Relaxed structures: Os

Biaxial strain was applied to pure Os in the (11-20) plane. Positive strain is tensile. The atoms and the rest of the lattice relaxed, so that the only stress is the imposed one.

Os (P63/mmc), relaxed in LDA (VASP):
{"group": "P6_3/mmc", "cell": {"a": 2.725, "c": 4.302}, "sites": [["Os", "2c", "1/3", "2/3", 0.25]]}

Os (P63/mmc), +1% biaxial strain in the (11-20) plane, relaxed in PBE (our DFT code):
{"group": "Cmcm", "cell": {"a": 2.738, "b": 4.817, "c": 4.391}, "sites": [["Os", "4c", 0, 0.3338, 0.25]]}

Os (P63/mmc), +1% biaxial strain in the (11-20) plane, relaxed in LDA (VASP):
{"group": "Cmcm", "cell": {"a": 2.708, "b": 4.766, "c": 4.345}, "sites": [["Os", "4c", 0, 0.3338, 0.25]]}

Os (P63/mmc), +1% biaxial strain in the (11-20) plane, relaxed in PBEsol (SIESTA):
{"group": "Cmcm", "cell": {"a": 2.716, "b": 4.778, "c": 4.363}, "sites": [["Os", "4c", 0, 0.3339, 0.25]]}

Os (P63/mmc), +2% biaxial strain in the (11-20) plane, relaxed in PBE (our DFT code):
{"group": "Cmcm", "cell": {"a": 2.725, "b": 4.864, "c": 4.435}, "sites": [["Os", "4c", 0, 0.3341, 0.25]]}

Os (P63/mmc), +2% biaxial strain in the (11-20) plane, relaxed in LDA (VASP):
{"group": "Cmcm", "cell": {"a": 2.694, "b": 4.814, "c": 4.388}, "sites": [["Os", "4c", 0, 0.3341, 0.25]]}

Os (P63/mmc), +2% biaxial strain in the (11-20) plane, relaxed in PBEsol (SIESTA):
{"group": "Cmcm", "cell": {"a": 2.702, "b": 4.826, "c": 4.406}, "sites": [["Os", "4c", 0, 0.3345, 0.25]]}

Os (P63/mmc), +3% biaxial strain in the (11-20) plane, relaxed in PBE (our DFT code):
{"group": "Cmcm", "cell": {"a": 2.712, "b": 4.912, "c": 4.478}, "sites": [["Os", "4c", 0, 0.3342, 0.25]]}

Os (P63/mmc), +3% biaxial strain in the (11-20) plane, relaxed in LDA (VASP):
{"group": "Cmcm", "cell": {"a": 2.68, "b": 4.861, "c": 4.431}, "sites": [["Os", "4c", 0, 0.3342, 0.25]]}

Os (P63/mmc), +3% biaxial strain in the (11-20) plane, relaxed in r2SCAN (VASP):
{"group": "Cmcm", "cell": {"a": 2.696, "b": 4.887, "c": 4.453}, "sites": [["Os", "4c", 0, 0.3342, 0.25]]}

Os (P63/mmc), +3% biaxial strain in the (11-20) plane, relaxed in PBEsol (SIESTA):
{"group": "Cmcm", "cell": {"a": 2.689, "b": 4.873, "c": 4.449}, "sites": [["Os", "4c", 0, 0.3348, 0.25]]}

Os (P63/mmc), +3% biaxial strain in the (11-20) plane, other dimensions held, relaxed in PBE (our DFT code):
{"group": "Cmcm", "cell": {"a": 2.753, "b": 4.912, "c": 4.478}, "sites": [["Os", "4c", 0, 0.3339, 0.25]]}

Os (P63/mmc), +3% biaxial strain in the (11-20) plane, other dimensions held, relaxed in LDA (VASP):
{"group": "Cmcm", "cell": {"a": 2.725, "b": 4.861, "c": 4.431}, "sites": [["Os", "4c", 0, 0.3339, 0.25]]}

Os (P63/mmc), +3% biaxial strain in the (11-20) plane, other dimensions held, relaxed in PBEsol (SIESTA):
{"group": "Cmcm", "cell": {"a": 2.731, "b": 4.873, "c": 4.449}, "sites": [["Os", "4c", 0, 0.3342, 0.25]]}
